Relaxed structures: ScB3O6

In ScB3O6, one Sc atom in 4 was replaced by Mg or Pb. All runs used one cell of 40 atoms, in which the atoms and the lattice relaxed.

Mg substituting for Sc in ScB3O6 (C2), 1 in 4, relaxed in PBE:
{"group": "C2", "cell": {"a": 12.359, "b": 11.952, "c": 8.732, "beta": 132.1}, "sites": [["B", "2b", 0, 0.3657, 0.5], ["B", "2b", 0, 0.868, 0.5], ["B", "4c", 0.0038, 0.719, 0.2886], ["B", "4c", 0.0075, 0.2156, 0.2962], ["B", "4c", 0.2441, 0.4673, 0.7024], ["B", "4c", 0.245, 0.9682, 0.7145], ["B", "4c", 0.2469, 0.6148, 0.4884], ["Mg", "2a", 0, 0.5853, 0], ["O", "4c", 0.067, 0.7978, 0.6843], ["O", "4c", 0.0678, 0.2951, 0.6861], ["O", "4c", 0.0718, 0.1821, 0.9052], ["O", "4c", 0.0819, 0.6917, 0.9159], ["O", "4c", 0.11, 0.4344, 0.5338], ["O", "4c", 0.11, 0.938, 0.5349], ["O", "4c", 0.1381, 0.6846, 0.457], ["O", "4c", 0.1407, 0.1842, 0.4713], ["O", "4c", 0.1719, 0.9361, 0.0932], ["O", "4c", 0.1782, 0.5468, 0.3], ["O", "4c", 0.1833, 0.0459, 0.3206], ["O", "4c", 0.185, 0.4307, 0.0909], ["Sc", "2a", 0, 0.0686, 0], ["Sc", "4c", 0.2459, 0.8191, 0.0021]]}

Pb substituting for Sc in ScB3O6 (C2), 1 in 4, spin-polarized, relaxed in PBE:
{"group": "C2", "cell": {"a": 12.397, "b": 12.089, "c": 8.803, "beta": 131.3}, "sites": [["B", "2b", 0, 0.37, 0.5], ["B", "2b", 0, 0.8606, 0.5], ["B", "4c", 0.0019, 0.7161, 0.7105], ["B", "4c", 0.0101, 0.2216, 0.2939], ["B", "4c", 0.2304, 0.9618, 0.6842], ["B", "4c", 0.2427, 0.4706, 0.712], ["B", "4c", 0.2498, 0.1186, 0.4944], ["O", "4c", 0.0632, 0.3007, 0.6854], ["O", "4c", 0.0709, 0.1882, 0.9053], ["O", "4c", 0.0749, 0.791, 0.6846], ["O", "4c", 0.0897, 0.6931, 0.9159], ["O", "4c", 0.102, 0.928, 0.5143], ["O", "4c", 0.1131, 0.4374, 0.5429], ["O", "4c", 0.1292, 0.6809, 0.4483], ["O", "4c", 0.1425, 0.1903, 0.4591], ["O", "4c", 0.1772, 0.9367, 0.0899], ["O", "4c", 0.1857, 0.0541, 0.3055], ["O", "4c", 0.1963, 0.4282, 0.1191], ["O", "4c", 0.1982, 0.5411, 0.3372], ["Pb", "2a", 0, 0.5661, 0], ["Sc", "2a", 0, 0.0762, 0], ["Sc", "4c", 0.2493, 0.8202, 0.0006]]}
